Relaxed structures: Fe2SSe

In a sheet of Fe2SSe, a fraction x of the Se atoms was replaced by Te. Every composition used one cell of 8 atoms with 2 of these sites, and the atoms and the in-plane lattice relaxed.

A sheet of Fe2SSe, relaxed in PBE (GPAW) (doubtful):
8
Lattice="-3.6485 3.6485 0 -3.6485 -3.6485 0 0 0 15.6094" pbc="T T F"
Se -3.649 0 6.503
Se 0 0 6.503
Fe -3.649 -1.824 7.931
Fe -5.473 0 7.931
Fe -1.824 0 7.931
Fe -3.649 1.824 7.931
S -1.824 -1.824 9.106
S -1.824 1.824 9.106

A sheet of Fe4S2TeSe, relaxed in PBE (GPAW) (doubtful):
8
Lattice="-3.6831 3.6831 0 -3.6831 -3.6831 0 0 0 15.6566" pbc="T T F"
Te 0 0 6.339
Se -3.683 0 6.57
Fe -3.683 -1.828 7.992
Fe -5.511 0 7.992
Fe -1.855 0 7.992
Fe -3.683 1.828 7.992
S -1.842 -1.842 9.135
S -1.842 1.842 9.135

A sheet of Fe2STe, relaxed in PBE (GPAW) (doubtful):
8
Lattice="-3.723 3.723 0 -3.723 -3.723 0 0 0 15.6995" pbc="T T F"
Te -3.723 0 6.407
Te 0 0 6.407
Fe -3.723 -1.861 8.05
Fe -5.584 0 8.05
Fe -1.861 0 8.05
Fe -3.723 1.861 8.05
S -1.861 -1.861 9.156
S -1.861 1.861 9.156
